Relaxed structures: Sc2InN3

Shear strain was applied to Sc2InN3 between [001] and [010]. The strain is the decrease of the right angle between them, in hundredths of a radian. Indices refer to the conventional cell of the ordered crystal (C2/m). On the cubic axes of the simpler crystal in which Sc and In aren't told apart, [001] is of the type <100> and [010] is of the type <110>. Only the atoms relaxed in the strained cells.

Sc2InN3 (C2/m), +1.5% shear strain between [001] and [010], relaxed in PBEsol (VASP):
{"group": "P-1", "cell": {"a": 3.221, "b": 5.51, "c": 8.484, "alpha": 96.41, "beta": 100.24, "gamma": 106.63}, "sites": [["In", "2i", 0.335, 0.999, 0.6704], ["N", "2i", 0.0763, 0.7385, 0.4156], ["N", "2i", 0.2542, 0.2635, 0.2452], ["N", "2i", 0.4101, 0.7466, 0.075], ["Sc", "1a", 0, 0, 0], ["Sc", "1h", 0.5, 0.5, 0.5], ["Sc", "2i", 0.1686, 0.5005, 0.8349]]}

Sc2InN3 (C2/m), +3% shear strain between [001] and [010], relaxed in PBEsol (VASP):
{"group": "P-1", "cell": {"a": 3.221, "b": 5.501, "c": 8.465, "alpha": 96.71, "beta": 99.56, "gamma": 106.3}, "sites": [["In", "2i", 0.3353, 0.999, 0.6704], ["N", "2i", 0.0755, 0.7385, 0.4156], ["N", "2i", 0.2541, 0.2635, 0.2452], ["N", "2i", 0.4093, 0.7466, 0.075], ["Sc", "1a", 0, 0, 0], ["Sc", "1h", 0.5, 0.5, 0.5], ["Sc", "2i", 0.1695, 0.5005, 0.8349]]}

Sc2InN3 (C2/m), +4.5% shear strain between [001] and [010], relaxed in PBEsol (VASP):
{"group": "P-1", "cell": {"a": 3.222, "b": 5.491, "c": 8.446, "alpha": 97.0, "beta": 98.88, "gamma": 105.97}, "sites": [["In", "2i", 0.3357, 0.999, 0.6704], ["N", "2i", 0.0747, 0.7385, 0.4156], ["N", "2i", 0.2539, 0.2634, 0.2453], ["N", "2i", 0.4085, 0.7466, 0.075], ["Sc", "1a", 0, 0, 0], ["Sc", "1h", 0.5, 0.5, 0.5], ["Sc", "2i", 0.1705, 0.5005, 0.8349]]}
